Relaxed structures: Hf2ZrCN2

Biaxial strain was applied to Hf2ZrCN2 in the (001) plane. Positive strain is tensile. Indices refer to the conventional cell of the ordered crystal (I4/mmm). The atoms and the rest of the lattice relaxed, so that the only stress is the imposed one.

Hf2ZrCN2 (I4/mmm), -0.8% biaxial strain in the (001) plane, relaxed in PBE (Quantum ESPRESSO):
{"group": "I4/mmm", "cell": {"a": 3.219, "c": 13.91}, "sites": [["C", "2b", 0, 0, 0.5], ["Hf", "4e", 0, 0, 0.3368], ["N", "4e", 0, 0, 0.1709], ["Zr", "2a", 0, 0, 0]]}

Hf2ZrCN2 (I4/mmm), -1.6% biaxial strain in the (001) plane, relaxed in PBE (Quantum ESPRESSO):
{"group": "I4/mmm", "cell": {"a": 3.193, "c": 13.959}, "sites": [["C", "2b", 0, 0, 0.5], ["Hf", "4e", 0, 0, 0.3372], ["N", "4e", 0, 0, 0.1711], ["Zr", "2a", 0, 0, 0]]}

Hf2ZrCN2 (I4/mmm), -2.4% biaxial strain in the (001) plane, relaxed in PBE (Quantum ESPRESSO):
{"group": "I4/mmm", "cell": {"a": 3.167, "c": 14.01}, "sites": [["C", "2b", 0, 0, 0.5], ["Hf", "4e", 0, 0, 0.3375], ["N", "4e", 0, 0, 0.1712], ["Zr", "2a", 0, 0, 0]]}

Hf2ZrCN2 (I4/mmm), -2.4% biaxial strain in the (001) plane, other dimensions held, relaxed in PBE (Quantum ESPRESSO):
{"group": "I4/mmm", "cell": {"a": 3.167, "c": 13.862}, "sites": [["C", "2b", 0, 0, 0.5], ["Hf", "4e", 0, 0, 0.337], ["N", "4e", 0, 0, 0.171], ["Zr", "2a", 0, 0, 0]]}
